Relaxed structures: Na3Ca2TaO6

Films of Na3Ca2TaO6 with (001) faces were cut to different thicknesses. Each has the bulk's composition, and bare surfaces. The in-plane lattice was held at the bulk's, and all atoms relaxed.

Na3Ca2TaO6 (Fddd), relaxed in HSE06:
{"group": "Fddd", "origin": 2, "cell": {"a": 6.586, "b": 9.493, "c": 19.609}, "sites": [["Ca", "16g", 0.125, 0.125, 0.2944], ["Na", "8b", 0.125, 0.125, 0.625], ["Na", "16g", 0.125, 0.125, 0.4612], ["O", "16f", 0.125, 0.3362, 0.125], ["O", "32h", 0.0897, 0.3705, 0.3016], ["Ta", "8a", 0.125, 0.125, 0.125]]}

Na3Ca2TaO6 (Fddd), relaxed in PBEsol:
{"group": "Fddd", "origin": 2, "cell": {"a": 6.569, "b": 9.439, "c": 19.527}, "sites": [["Ca", "16g", 0.125, 0.125, 0.2944], ["Na", "8b", 0.125, 0.125, 0.625], ["Na", "16g", 0.125, 0.125, 0.4616], ["O", "16f", 0.125, 0.338, 0.125], ["O", "32h", 0.0904, 0.3703, 0.3011], ["Ta", "8a", 0.125, 0.125, 0.125]]}

Na3Ca2TaO6 (Fddd), relaxed in r2SCAN+rVV10:
{"group": "Fddd", "origin": 2, "cell": {"a": 6.547, "b": 9.416, "c": 19.537}, "sites": [["Ca", "16g", 0.125, 0.125, 0.2944], ["Na", "8b", 0.125, 0.125, 0.625], ["Na", "16g", 0.125, 0.125, 0.462], ["O", "16f", 0.125, 0.3383, 0.125], ["O", "32h", 0.0915, 0.3716, 0.3013], ["Ta", "8a", 0.125, 0.125, 0.125]]}

The (001) surface of Na3Ca2TaO6 (Fddd), 4.9 Å film, relaxed in HSE06:
12
Lattice="5.7768 -0.0082 0 -2.0149 5.414 0 0 0 16.3822" pbc="T T F"
Na 2.888 -0.004 6.601
Ca -1.007 2.707 6.722
O 0.96 1.625 6.804
O 2.802 3.781 6.804
Na 0 0 8.191
O 3.592 1.512 8.191
Ta 1.881 2.703 8.191
O 0.169 3.894 8.191
O 1.19 1.465 9.578
O 2.572 3.941 9.578
Ca 2.888 -0.004 9.66
Na -1.007 2.707 9.782

The (001) surface of Na3Ca2TaO6 (Fddd), 4.9 Å film, relaxed in PBEsol:
12
Lattice="5.7501 0.0001 0 -1.9979 5.3919 0 0 0 16.3822" pbc="T T F"
Na 2.875 0 6.586
Ca -0.999 2.696 6.729
O 0.954 1.618 6.8
O 2.798 3.774 6.8
Na 0 0 8.191
O 3.591 1.503 8.191
Ta 1.876 2.696 8.191
O 0.161 3.889 8.191
O 1.186 1.457 9.583
O 2.567 3.935 9.583
Ca 2.875 0 9.653
Na -0.999 2.696 9.796

The (001) surface of Na3Ca2TaO6 (Fddd), 4.9 Å film, relaxed in r2SCAN:
12
Lattice="5.7594 -0.0038 0 -2.0048 5.3992 0 0 0 16.3822" pbc="T T F"
Na 2.88 -0.002 6.597
Ca -1.002 2.7 6.71
O 0.965 1.609 6.8
O 2.79 3.787 6.8
Na 0 0 8.191
O 3.592 1.505 8.191
Ta 1.877 2.698 8.191
O 0.163 3.891 8.191
O 1.173 1.464 9.582
O 2.582 3.932 9.582
Ca 2.88 -0.002 9.673
Na -1.002 2.7 9.785

The (001) surface of Na3Ca2TaO6 (Fddd), 4.9 Å film, relaxed in r2SCAN+rVV10:
12
Lattice="5.7344 -0.0024 0 -1.9948 5.3762 0 0 0 16.3822" pbc="T T F"
Na 2.867 -0.001 6.597
Ca -0.997 2.688 6.704
O 0.965 1.594 6.799
O 2.775 3.779 6.799
Na 0 0 8.191
O 3.58 1.497 8.191
Ta 1.87 2.687 8.191
O 0.159 3.877 8.191
O 1.16 1.459 9.583
O 2.58 3.915 9.583
Ca 2.867 -0.001 9.678
Na -0.997 2.688 9.786

The (001) surface of Na3Ca2TaO6 (Fddd), 9.8 Å film, relaxed in HSE06:
24
Lattice="5.7768 -0.0082 0 -2.0149 5.414 0 0 0 21.264" pbc="T T F"
Na 2.888 -0.004 6.624
Ca -1.007 2.707 6.74
O 0.972 1.59 6.797
O 2.789 3.815 6.797
O 3.551 1.531 8.138
Ta 1.881 2.703 8.114
O 0.211 3.875 8.138
Na 0 0 8.178
O 1.12 1.52 9.622
O 2.642 3.886 9.622
Ca 2.888 -0.004 9.798
Na -1.007 2.707 9.92
Na 0 0 11.344
Ca 1.881 2.703 11.466
O 3.649 1.179 11.642
O 0.113 4.227 11.642
Ta 2.888 -0.004 13.15
O 1.218 1.168 13.126
Na -1.007 2.707 13.086
O 2.544 4.238 13.126
Ca 0 0 14.524
O 3.797 1.108 14.467
O -0.035 4.297 14.467
Na 1.881 2.703 14.64

The (001) surface of Na3Ca2TaO6 (Fddd), 9.8 Å film, relaxed in PBEsol:
24
Lattice="5.7501 0.0001 0 -1.9979 5.3919 0 0 0 21.264" pbc="T T F"
Na 2.875 0 6.621
O 0.967 1.583 6.804
Ca -0.999 2.696 6.753
O 2.786 3.809 6.804
O 3.553 1.524 8.149
Ta 1.876 2.696 8.127
O 0.199 3.868 8.149
Na 0 0 8.185
O 1.118 1.511 9.636
O 2.634 3.881 9.636
Ca 2.875 0 9.8
Na -0.999 2.696 9.926
Na 0 0 11.338
Ca 1.876 2.696 11.464
O 3.633 1.185 11.628
O 0.119 4.207 11.628
Ta 2.875 0 13.137
O 1.198 1.172 13.115
Na -0.999 2.696 13.079
O 2.554 4.22 13.115
Ca 0 0 14.511
O 3.784 1.113 14.46
O -0.032 4.279 14.46
Na 1.876 2.696 14.643

The (001) surface of Na3Ca2TaO6 (Fddd), 9.8 Å film, relaxed in r2SCAN:
24
Lattice="5.7594 -0.0038 0 -2.0048 5.3992 0 0 0 21.264" pbc="T T F"
Na 2.88 -0.002 6.62
Ca -1.002 2.7 6.725
O 0.978 1.575 6.796
O 2.777 3.82 6.796
O 3.555 1.527 8.14
Ta 1.877 2.698 8.118
O 0.2 3.868 8.14
Na 0 0 8.182
O 1.11 1.514 9.628
O 2.645 3.881 9.628
Ca 2.88 -0.002 9.797
Na -1.002 2.7 9.919
Na 0 0 11.345
Ca 1.877 2.698 11.467
O 3.647 1.181 11.636
O 0.107 4.214 11.636
Ta 2.88 -0.002 13.146
O 1.202 1.169 13.124
Na -1.002 2.7 13.081
O 2.553 4.227 13.124
Ca 0 0 14.539
O 3.779 1.121 14.468
O -0.024 4.275 14.468
Na 1.877 2.698 14.644

The (001) surface of Na3Ca2TaO6 (Fddd), 9.8 Å film, relaxed in r2SCAN+rVV10:
24
Lattice="5.7344 -0.0024 0 -1.9948 5.3762 0 0 0 21.264" pbc="T T F"
Na 2.867 -0.001 6.623
Ca -0.997 2.688 6.724
O 0.977 1.562 6.801
O 2.763 3.812 6.801
O 3.546 1.519 8.147
Ta 1.87 2.687 8.126
O 0.193 3.854 8.147
Na 0 0 8.19
O 1.1 1.507 9.633
O 2.64 3.867 9.633
Ca 2.867 -0.001 9.797
Na -0.997 2.688 9.923
Na 0 0 11.341
Ca 1.87 2.687 11.466
O 3.637 1.179 11.631
O 0.102 4.195 11.631
Ta 2.867 -0.001 13.138
O 1.191 1.166 13.117
Na -0.997 2.688 13.074
O 2.549 4.207 13.117
Ca 0 0 14.54
O 3.76 1.124 14.463
O -0.021 4.25 14.463
Na 1.87 2.687 14.641

The (001) surface of Na3Ca2TaO6 (Fddd), 14.6 Å film, relaxed in HSE06:
36
Lattice="5.7768 -0.0082 0 -2.0149 5.414 0 0 0 26.1457" pbc="T T F"
Na 2.888 -0.004 6.608
Ca -1.007 2.707 6.728
O 0.971 1.591 6.787
O 2.79 3.815 6.787
O 3.553 1.529 8.127
Ta 1.881 2.703 8.107
O 0.209 3.877 8.127
Na 0 0 8.172
O 1.126 1.521 9.61
O 2.636 3.885 9.61
Ca 2.888 -0.004 9.77
Na -1.007 2.707 9.903
Na 0 0 11.384
Ca 1.881 2.703 11.477
O 3.666 1.18 11.633
O 0.096 4.225 11.633
Ta 2.888 -0.004 13.073
O 1.246 1.139 13.073
Na -1.007 2.707 13.073
O 2.516 4.267 13.073
O 3.729 1.136 14.513
O 0.033 4.269 14.513
Ca 0 0 14.669
Na 1.881 2.703 14.761
Na -1.007 2.707 16.242
Ca 2.888 -0.004 16.376
O 0.846 1.119 16.535
O 2.916 4.287 16.535
Ta 0 0 18.039
O 4.095 1.152 18.018
Na 1.881 2.703 17.974
O -0.333 4.254 18.018
O 0.726 1.239 19.358
Ca -1.007 2.707 19.418
O 3.035 4.167 19.358
Na 2.888 -0.004 19.538

The (001) surface of Na3Ca2TaO6 (Fddd), 14.6 Å film, relaxed in PBEsol:
36
Lattice="5.7501 0.0001 0 -1.9979 5.3919 0 0 0 26.1457" pbc="T T F"
Na 2.875 0 6.616
O 0.966 1.584 6.804
Ca -0.999 2.696 6.751
O 2.786 3.808 6.804
O 3.555 1.522 8.149
Ta 1.876 2.696 8.129
O 0.198 3.87 8.149
Na 0 0 8.19
O 1.123 1.511 9.634
O 2.629 3.881 9.634
Ca 2.875 0 9.783
Na -0.999 2.696 9.919
Na 0 0 11.383
Ca 1.876 2.696 11.485
O 3.651 1.186 11.629
O 0.101 4.206 11.629
Ta 2.875 0 13.073
O 1.228 1.146 13.073
Na -0.999 2.696 13.073
O 2.524 4.246 13.073
O 3.718 1.14 14.517
O 0.035 4.252 14.517
Ca 0 0 14.661
Na 1.876 2.696 14.763
Na -0.999 2.696 16.226
Ca 2.875 0 16.363
O 0.849 1.118 16.511
O 2.903 4.274 16.511
Ta 0 0 18.016
O 4.066 1.166 17.996
Na 1.876 2.696 17.956
O -0.314 4.226 17.996
O 0.726 1.24 19.342
O 3.026 4.152 19.342
Ca -0.999 2.696 19.395
Na 2.875 0 19.529

The (001) surface of Na3Ca2TaO6 (Fddd), 14.6 Å film, relaxed in r2SCAN:
36
Lattice="5.7594 -0.0038 0 -2.0048 5.3992 0 0 0 26.1457" pbc="T T F"
Na 2.88 -0.002 6.607
Ca -1.002 2.7 6.715
O 0.977 1.576 6.787
O 2.778 3.819 6.787
O 3.557 1.525 8.132
Ta 1.877 2.698 8.112
O 0.198 3.87 8.132
Na 0 0 8.177
O 1.115 1.515 9.617
O 2.64 3.881 9.617
Ca 2.88 -0.002 9.772
Na -1.002 2.7 9.906
Na 0 0 11.378
Ca 1.877 2.698 11.479
O 3.664 1.182 11.629
O 0.091 4.213 11.629
Ta 2.88 -0.002 13.073
O 1.233 1.144 13.073
Na -1.002 2.7 13.073
O 2.522 4.251 13.073
O 3.718 1.145 14.517
O 0.037 4.251 14.517
Ca 0 0 14.667
Na 1.877 2.698 14.768
Na -1.002 2.7 16.24
Ca 2.88 -0.002 16.374
O 0.844 1.126 16.528
O 2.91 4.269 16.528
Ta 0 0 18.033
O 4.077 1.164 18.014
Na 1.877 2.698 17.968
O -0.322 4.232 18.014
O 0.739 1.234 19.358
Ca -1.002 2.7 19.431
O 3.016 4.161 19.358
Na 2.88 -0.002 19.539

The (001) surface of Na3Ca2TaO6 (Fddd), 14.6 Å film, relaxed in r2SCAN+rVV10:
36
Lattice="5.7344 -0.0024 0 -1.9948 5.3762 0 0 0 26.1457" pbc="T T F"
Na 2.867 -0.001 6.617
Ca -0.997 2.688 6.721
O 0.976 1.563 6.799
O 2.763 3.811 6.799
O 3.548 1.518 8.146
Ta 1.87 2.687 8.127
O 0.192 3.856 8.146
Na 0 0 8.192
O 1.104 1.507 9.63
O 2.636 3.867 9.63
Ca 2.867 -0.001 9.78
Na -0.997 2.688 9.917
Na 0 0 11.375
Ca 1.87 2.687 11.484
O 3.654 1.18 11.63
O 0.086 4.194 11.63
Ta 2.867 -0.001 13.073
O 1.222 1.144 13.073
Na -0.997 2.688 13.073
O 2.518 4.23 13.073
O 3.702 1.147 14.516
O 0.038 4.227 14.516
Ca 0 0 14.662
Na 1.87 2.687 14.77
Na -0.997 2.688 16.228
Ca 2.867 -0.001 16.366
O 0.841 1.128 16.516
O 2.899 4.246 16.516
Ta 0 0 18.018
O 4.055 1.165 18
Na 1.87 2.687 17.954
O -0.315 4.209 18
O 0.743 1.229 19.347
O 2.996 4.145 19.347
Ca -0.997 2.688 19.425
Na 2.867 -0.001 19.529
